Relaxed structures: ZrNb2N3

Biaxial strain was applied to ZrNb2N3 in the (100) plane. Positive strain is tensile. Indices refer to the conventional cell of the ordered crystal (Immm). On the cubic axes of the simpler crystal in which Nb and Zr aren't told apart, (100) is of the type {110}. The atoms and the rest of the lattice relaxed, so that the only stress is the imposed one.

ZrNb2N3 (Immm), unstable to distortion according to a learned potential, relaxed in BLYP (SIESTA):
{"group": "Immm", "cell": {"a": 3.196, "b": 4.524, "c": 9.784}, "sites": [["N", "2a", 0, 0, 0], ["N", "4i", 0, 0, 0.3384], ["Nb", "4j", 0, 0.5, 0.3217], ["Zr", "2d", 0, 0.5, 0]]}

ZrNb2N3 (Immm), -2.4% biaxial strain in the (100) plane, relaxed in PBE (VASP):
{"group": "Immm", "cell": {"a": 3.211, "b": 4.363, "c": 9.372}, "sites": [["N", "2a", 0, 0, 0], ["N", "4i", 0, 0, 0.3358], ["Nb", "4j", 0, 0.5, 0.3251], ["Zr", "2d", 0, 0.5, 0]]}

ZrNb2N3 (Immm), -2.4% biaxial strain in the (100) plane, relaxed in BLYP (SIESTA):
{"group": "Immm", "cell": {"a": 3.266, "b": 4.415, "c": 9.55}, "sites": [["N", "2a", 0, 0, 0], ["N", "4i", 0, 0, 0.3384], ["Nb", "4j", 0, 0.5, 0.3215], ["Zr", "2d", 0, 0.5, 0]]}

ZrNb2N3 (Immm), -1.2% biaxial strain in the (100) plane, relaxed in PBE (VASP):
{"group": "Immm", "cell": {"a": 3.172, "b": 4.416, "c": 9.488}, "sites": [["N", "2a", 0, 0, 0], ["N", "4i", 0, 0, 0.336], ["Nb", "4j", 0, 0.5, 0.3249], ["Zr", "2d", 0, 0.5, 0]]}

ZrNb2N3 (Immm), -1.2% biaxial strain in the (100) plane, relaxed in BLYP (SIESTA):
{"group": "Immm", "cell": {"a": 3.227, "b": 4.469, "c": 9.668}, "sites": [["N", "2a", 0, 0, 0], ["N", "4i", 0, 0, 0.3385], ["Nb", "4j", 0, 0.5, 0.3216], ["Zr", "2d", 0, 0.5, 0]]}

ZrNb2N3 (Immm), +1.2% biaxial strain in the (100) plane, relaxed in PBE (VASP):
{"group": "Immm", "cell": {"a": 3.119, "b": 4.524, "c": 9.718}, "sites": [["N", "2a", 0, 0, 0], ["N", "4i", 0, 0, 0.336], ["Nb", "4j", 0, 0.5, 0.3244], ["Zr", "2d", 0, 0.5, 0]]}

ZrNb2N3 (Immm), +1.2% biaxial strain in the (100) plane, relaxed in BLYP (SIESTA):
{"group": "Immm", "cell": {"a": 3.17, "b": 4.578, "c": 9.902}, "sites": [["N", "2a", 0, 0, 0], ["N", "4i", 0, 0, 0.3385], ["Nb", "4j", 0, 0.5, 0.3215], ["Zr", "2d", 0, 0.5, 0]]}

ZrNb2N3 (Immm), +2.4% biaxial strain in the (100) plane, relaxed in PBE (VASP):
{"group": "Immm", "cell": {"a": 3.095, "b": 4.577, "c": 9.833}, "sites": [["N", "2a", 0, 0, 0], ["N", "4i", 0, 0, 0.3359], ["Nb", "4j", 0, 0.5, 0.3243], ["Zr", "2d", 0, 0.5, 0]]}

ZrNb2N3 (Immm), +2.4% biaxial strain in the (100) plane, relaxed in BLYP (SIESTA):
{"group": "Immm", "cell": {"a": 3.144, "b": 4.632, "c": 10.02}, "sites": [["N", "2a", 0, 0, 0], ["N", "4i", 0, 0, 0.3383], ["Nb", "4j", 0, 0.5, 0.3218], ["Zr", "2d", 0, 0.5, 0]]}

ZrNb2N3 (Immm), +2.4% biaxial strain in the (100) plane, other dimensions held, relaxed in PBE (VASP):
{"group": "Immm", "cell": {"a": 3.144, "b": 4.577, "c": 9.833}, "sites": [["N", "2a", 0, 0, 0], ["N", "4i", 0, 0, 0.3369], ["Nb", "4j", 0, 0.5, 0.3228], ["Zr", "2d", 0, 0.5, 0]]}

ZrNb2N3 (Immm), +2.4% biaxial strain in the (100) plane, other dimensions held, relaxed in BLYP (SIESTA):
{"group": "Immm", "cell": {"a": 3.196, "b": 4.632, "c": 10.02}, "sites": [["N", "2a", 0, 0, 0], ["N", "4i", 0, 0, 0.339], ["Nb", "4j", 0, 0.5, 0.3204], ["Zr", "2d", 0, 0.5, 0]]}
